Relaxed structures: K2VBr6

One point defect at a time was put into K2VBr6: K vacancy; V vacancy. The perfect cell has 36 atoms. Its lattice was held, and the atoms relaxed.

K2VBr6 (Fm-3m), spin-polarized, relaxed in PBEsol (GPAW):
{"group": "Fm-3m", "cell": {"a": 10.154}, "sites": [["Br", "24e", 0, 0, 0.2428], ["K", "8c", 0.25, 0.25, 0.25], ["V", "4a", 0, 0, 0]]}

A neutral K vacancy in K2VBr6 (Fm-3m), 36-atom cell, spin-polarized, relaxed in r2SCAN (our DFT code):
{"group": "P-43m", "cell": {"a": 10.318}, "sites": [["Br", "12i", 0.009, 0.2501, 0.7499], ["Br", "12i", 0.2492, 0.2492, 0.5122], ["K", "1b", 0.5, 0.5, 0.5], ["K", "3c", 0, 0.5, 0.5], ["K", "3d", 0, 0, 0.5], ["V", "4e", 0.2443, 0.2443, 0.7557]]}

A neutral K vacancy in K2VBr6 (Fm-3m), 36-atom cell, spin-polarized, relaxed in PBEsol (GPAW):
{"group": "P-43m", "cell": {"a": 10.154}, "sites": [["Br", "12i", 0.005, 0.2488, 0.7512], ["Br", "12i", 0.2482, 0.2482, 0.5112], ["K", "1b", 0.5, 0.5, 0.5], ["K", "3c", 0, 0.5, 0.5], ["K", "3d", 0, 0, 0.5], ["V", "4e", 0.2425, 0.2425, 0.7575]]}

A neutral V vacancy in K2VBr6 (Fm-3m), 36-atom cell, spin-polarized, relaxed in PBEsol (GPAW) (doubtful):
{"group": "Pm-3m", "cell": {"a": 10.154}, "sites": [["Br", "6e", 0, 0, 0.2566], ["Br", "6f", 0.2402, 0.5, 0.5], ["Br", "12h", 0, 0.2585, 0.5], ["K", "8g", 0.2304, 0.2304, 0.2304], ["V", "3c", 0, 0.5, 0.5]]}
